Computed properties of NbTaGe (P4/nmm)

NbTaGe was built from HfTaGe (P4/nmm) by replacing Hf by Nb.

How was it computed?
The geometry is from r2SCAN (VASP, 500 eV cutoff) under symmetry constraints. Single-point runs followed with the hybrid HSE06 (VASP). Values from PBEsol (VASP) and the machine-learned potential PET-OMat-S follow a separate relaxation.

Computing times, on virtual CPUs of a shared Intel Xeon server
Method | k-points | One run
r2SCAN (VASP) | 9×9×5 | not given
PBEsol (VASP) | 9×9×5 | not given
rSCAN (GPAW) | 9×9×5 | 3.8 min on 4 CPUs
OFR2 (VASP) | 9×9×5 | not given
HSE06 (VASP) | 8×8×4 | not given
PET-OMat-S | n/a | under 1 s on 1 CPU
PBEsol+DMFT (w2dynamics) | 12×12×6 | not given
One run is the wall time to compute the 6-atom cell from scratch, at fixed geometry with those k-points, plus any analysis of its bands, orbitals and charges, which differs between methods. HSE06 (VASP) takes its exact exchange from every second k-point along each axis. DMFT's k-points and times are for primitive cells, which can have fewer atoms, and one run covers its bands and all the iterations of its loop.

Optical values are for the mean permittivity over polarisations, from direct transitions, broadened by 0.1 eV or more, and lack excitons, local fields and phonons. They have a k-mesh of their own (18×18×10), which can leave them a few per cent off. Free electrons have Gaussian fillings of 0.2 eV here, and an assumed damping of 0.1 eV. In tests on known metals, the reflectance of orange or red light was typically 5 points off, but up to 30 in coloured ones such as copper and gold. In tests on known crystals, the index and extinction at 193 nm were typically 0.1 off, and at times 0.6. HSE06 tends to make a metal's bands too wide and its moments too large, so a GGA is often nearer to measurement. The density of states is a broadened average over interpolated bands, and can be 20% or more from the value at the Fermi level itself.

Where are the atoms?
The crystal is tetragonal, P4/nmm (No. 129, origin choice 1), with a = 3.775 Å, c = 7.250 Å. Its sites are Ge 2c (0, 1/2, 0.276); Nb 2c (1/2, 0, 0.358); Ta 2a (0, 0, 0).

What does the calculation predict?
Property | Method and value
Formation energy (eV/atom) | r2SCAN gives −0.358, PBEsol gives −0.350, PET-OMat-S gives −0.298
Volume per atom (Å³) | r2SCAN gives 17.22, PBEsol gives 16.90, PET-OMat-S gives 17.52
Reflectance at 589 nm (%) | r2SCAN gives 49.1, PBEsol gives 51.1
Refractive index at 589 nm | r2SCAN gives 3.93, PBEsol gives 4.09
Extinction coefficient at 193 nm | r2SCAN gives 2.05, PBEsol gives 2.20
Bulk modulus (GPa) | PET-OMat-S gives 172
Density of states at E_F (states/eV per atom) | r2SCAN gives 0.48, HSE06 gives 0.33, PBEsol gives 0.51
Highest phonon at Γ (cm⁻¹) | PBEsol gives 260, PET-OMat-S gives 247

It has no band gap in r2SCAN, and the states at the Fermi level are mainly Nb d and Ta d. It has none in HSE06 either. Dynamical mean-field theory (PBEsol+DMFT in w2dynamics; U = 3 eV and J = 0.48 eV on Nb d) describes the paramagnet at 600 K. Such results depend on U and J. The paramagnet is a Fermi liquid. It has a mass enhancement of 1.1 and no large unscreened d moment.

What is known of its stability?
At 0 K, PBEsol finds no imaginary vibration at the zone centre, though PET-OMat-S finds a vibration that is very soft or unstable.